Computed properties of Pd6Se (R-3m)

Pd6Se was built from Pd6Te (R-3m) by replacing Te by Se.

How was it computed?
We optimised the atoms and lattice with plane-wave r2SCAN in VASP, keeping the symmetry. We then ran RPA@r2SCAN (VASP) on the result. For comparison we relaxed it with PBEsol (VASP).

Computing times, on virtual CPUs of a shared Intel Xeon server
Method | k-points | One run
r2SCAN (VASP) | 9×9×9 | not given
PBEsol (VASP) | 9×9×9 | not given
SCAN (GPAW) | 9×9×9 | 14 min on 8 CPUs
mBEEF (VASP) | 9×9×9 | not given
RPA@r2SCAN (VASP) | n/a | not given
One run is the wall time to compute the 7-atom cell from scratch, at fixed geometry with those k-points, plus any analysis of its bands, orbitals and charges, which differs between methods. The RPA's time for a cell covers about twenty starts of its program, on the primitive cell and several k-meshes, which count as one run.

The RPA's numerical error is about 5 meV per atom in a crystal with a clear gap and 15 in one without, or at times three times that, so it doesn't resolve smaller differences. Optical values are for the mean permittivity over polarisations, from direct transitions, broadened by 0.1 eV or more, and lack excitons, local fields and phonons. They have a k-mesh of their own (14×14×14), which can leave them a few per cent off. Free electrons have Gaussian fillings of 0.2 eV here, and an assumed damping of 0.1 eV. In tests on known metals, the reflectance of orange or red light was typically 5 points off, but up to 30 in coloured ones such as copper and gold. In tests on known crystals, the index and extinction at 193 nm were typically 0.1 off, and at times 0.6.

Where are the atoms?
The crystal is trigonal (R-3m). Its primitive cell in JSON:
{"lattice_angstrom": [[-4.4333, 0.0, 0.0], [2.2166, -3.8393, 0.0], [2.2166, 1.2798, 6.3278]], "species": ["Pd", "Pd", "Pd", "Pd", "Pd", "Pd", "Se"], "fractional": [[0.2782, 0.1391, 0.4172], [0.7218, 0.8609, 0.5828], [0.5785, 0.2892, 0.8677], [0.4215, 0.7108, 0.1323], [0.8655, 0.4327, 0.2982], [0.1345, 0.5673, 0.7018], [0.0, 0.0, 0.0]]}

What does the calculation predict?
Property | r2SCAN | PBEsol | RPA@r2SCAN
Formation energy (eV/atom) | −0.031 | −0.045 | −0.062
Volume per atom (Å³) | 15.39 | 14.90 | n/a
Reflectance at 589 nm (%) | 64.7 | 64.7 | n/a
Refractive index at 589 nm | 2.34 | 2.54 | n/a
Extinction coefficient at 193 nm | 1.75 | 1.77 | n/a

It has no band gap in r2SCAN, and the states at the Fermi level are mainly Pd d.

What is known of its stability?
At 0 K, PBEsol finds almost no stiffness against one strain.